In2ScAlN4 (P3m1)

This crystal was derived from In2GaAlN4 (P3m1; itself made from InN by substitution) by replacing Ga by Sc.

We optimised the atoms and lattice with plane-wave PBEsol in VASP, keeping the symmetry. We then ran r2SCAN (VASP) on the result. For comparison we relaxed it with the machine-learned potential SevenNet-0.

Computing times, on virtual CPUs of a shared server
Method | k-points | One run
PBEsol (VASP) | 9×9×2 | 75 s on 1 CPU
r2SCAN (VASP) | 9×9×2 | 4.5 min on 1 CPU
SevenNet-0 | n/a | under 1 s on 1 CPU
One run is the wall time to compute the 8-atom cell from scratch, at fixed geometry with those k-points, plus any analysis of its bands, orbitals and charges, which differs between methods.

data_In2ScAlN4
_symmetry_space_group_name_H-M 'P3m1'
_symmetry_Int_Tables_number 156
_cell_length_a 3.427
_cell_length_b 3.427
_cell_length_c 10.93
_cell_angle_alpha 90
_cell_angle_beta 90
_cell_angle_gamma 120
loop_
_atom_site_label
_atom_site_fract_x
_atom_site_fract_y
_atom_site_fract_z
N1 0.3333 0.6667 0.4539
N2 0 0 0.1856
N3 0.3333 0.6667 0.9194
N4 0 0 0.7017
Al1 0.3333 0.6667 0.7476
Sc1 0 0 0.5095
In1 0.3333 0.6667 0.255
In2 0 0 0.9874

Sc has 4 N at 2.07 to 2.10 Å; Al has 4 N at 1.88 to 2.04 Å; In has 4 N at 2.11 to 2.17 Å.

Property | Method and value
Band gap (eV) | PBEsol gives 0.95, r2SCAN gives 1.35
Formation energy (eV/atom) | PBEsol gives −0.747, SevenNet-0 gives −0.670
Volume per atom (Å³) | PBEsol gives 13.90, SevenNet-0 gives 14.33
Bulk modulus (GPa) | SevenNet-0 gives 138
Harmonic-mean electron mass (m_e) | PBEsol gives 0.174
Harmonic-mean hole mass (m_e) | PBEsol gives 0.54

In PBEsol the gap is direct; the valence edge is mainly N p; the conduction edge is mainly N s and In s.

At 0 K, SevenNet-0 finds no imaginary vibration in a supercell of 32 atoms.